HfTiTe2 (P-62m)

This crystal was modelled from ZrTe (P-6m2) by replacing Zr by Ti, then replacing 50% of the Ti by Hf in an ordered pattern.

Our DFT code relaxed the cell in r2SCAN, with our DFT code's soft PAW datasets, plane waves to 500 eV, Gaussian smearing of 0.1 eV. A copy was also relaxed with the hybrid HSE06 (our DFT code), PBEsol (our DFT code) and the machine-learned potential PET-OMat-S.

Computing times, on virtual CPUs of a shared AMD EPYC server
Method | k-points | One run
r2SCAN (our DFT code) | 6×6×4 | 2.1 min on 1 CPU
r2SCAN (VASP) | 6×6×4 | not given
PBEsol (our DFT code) | 6×6×4 | 71 s on 1 CPU
r2SCAN-L (VASP) | 6×6×4 | not given
r2SCAN+rVV10+SOC (our DFT code) | 6×6×4 | 2.9 min on 4 CPUs
HSE06 (our DFT code) | 6×6×4 | 2.5 min on 12 CPUs
PET-OMat-S | n/a | under 1 s on 1 CPU
One run is the wall time to compute the 12-atom cell from scratch, at fixed geometry with those k-points, plus any analysis of its bands, orbitals and charges, which differs between methods.

HSE06 tends to make a metal's bands too wide and its moments too large, so a GGA is often nearer to measurement. The density of states is a broadened average over interpolated bands, and can be 20% or more from the value at the Fermi level itself.

Method | Formation energy (eV/atom) | Volume per atom (Å³) | Bulk modulus (GPa) | Density of states within 0.4 eV of E_F (states/eV per atom)
r2SCAN | −0.728 | 22.52 | n/a | 0.35
HSE06 | −0.764 | 22.12 | n/a | 0.21
PBEsol | −0.716 | 21.71 | n/a | 0.37
PET-OMat-S | −0.638 | 22.65 | 96 | n/a

It has no band gap in r2SCAN, and the states at the Fermi level are mainly Ti d and Hf d. It has none in HSE06 either.

At 0 K, PET-OMat-S finds no imaginary vibration in a supercell of 48 atoms. Its r2SCAN energy of mixing from TiTe and HfTe in the P-6m2 structure is +14 meV/atom.

The crystal is hexagonal (P-62m). Its primitive cell in extended XYZ format, in Å:
12
Lattice="0 6.4579 0 -5.5927 3.229 0 0 0 7.4823" pbc="T T T"
Hf 0 0 0
Hf -1.864 3.229 0
Hf -3.728 6.458 3.741
Ti 0 0 3.741
Ti -1.864 3.229 3.741
Ti -3.728 6.458 0
Te -0.004 2.15 1.896
Te -0.004 2.15 5.587
Te -1.86 5.379 1.896
Te -1.86 5.379 5.587
Te -3.728 2.157 1.896
Te -3.728 2.157 5.587